Relaxed structures: In3AlP4

In In3AlP4, a fraction x of the In atoms was replaced by Ga. Every composition used one cell of 8 atoms with 3 of these sites, and the atoms and the lattice relaxed.

In3AlP4 (I-42m), relaxed in r2SCAN+D4 (our DFT code):
{"group": "I-42m", "cell": {"a": 5.777, "c": 11.535}, "sites": [["Al", "2b", 0, 0, 0.5], ["In", "2a", 0, 0, 0], ["In", "4d", 0, 0.5, 0.25], ["P", "8i", 0.2364, 0.2364, 0.6194]]}

In2GaAlP4 (I-4), relaxed in LDA (GPAW):
{"group": "I-4", "cell": {"a": 5.629, "c": 11.206}, "sites": [["Al", "2b", 0, 0, 0.5], ["Ga", "2c", 0, 0.5, 0.25], ["In", "2a", 0, 0, 0], ["In", "2d", 0, 0.5, 0.75], ["P", "8g", 0.2257, 0.7505, 0.3754]]}

In2GaAlP4 (I-4), relaxed in r2SCAN+D4 (our DFT code):
{"group": "I-4", "cell": {"a": 5.672, "c": 11.263}, "sites": [["Al", "2b", 0, 0, 0.5], ["Ga", "2c", 0, 0.5, 0.25], ["In", "2a", 0, 0, 0], ["In", "2d", 0, 0.5, 0.75], ["P", "8g", 0.2228, 0.7497, 0.3751]]}

InGa2AlP4 (I-4), relaxed in LDA (GPAW):
{"group": "I-4", "cell": {"a": 5.534, "c": 11.03}, "sites": [["Al", "2b", 0, 0, 0.5], ["Ga", "2a", 0, 0, 0], ["Ga", "2c", 0, 0.5, 0.25], ["In", "2d", 0, 0.5, 0.75], ["P", "8g", 0.2376, 0.7388, 0.3801]]}

InGa2AlP4 (I-4), relaxed in r2SCAN+D4 (our DFT code):
{"group": "I-4", "cell": {"a": 5.556, "c": 11.067}, "sites": [["Al", "2b", 0, 0, 0.5], ["Ga", "2a", 0, 0, 0], ["Ga", "2c", 0, 0.5, 0.25], ["In", "2d", 0, 0.5, 0.75], ["P", "8g", 0.2363, 0.2635, 0.1196]]}

Ga3AlP4 (I-42m), relaxed in r2SCAN+D4 (our DFT code):
{"group": "I-42m", "cell": {"a": 5.439, "c": 10.878}, "sites": [["Al", "2b", 0, 0, 0.5], ["Ga", "2a", 0, 0, 0], ["Ga", "4d", 0, 0.5, 0.25], ["P", "8i", 0.2497, 0.2497, 0.125]]}
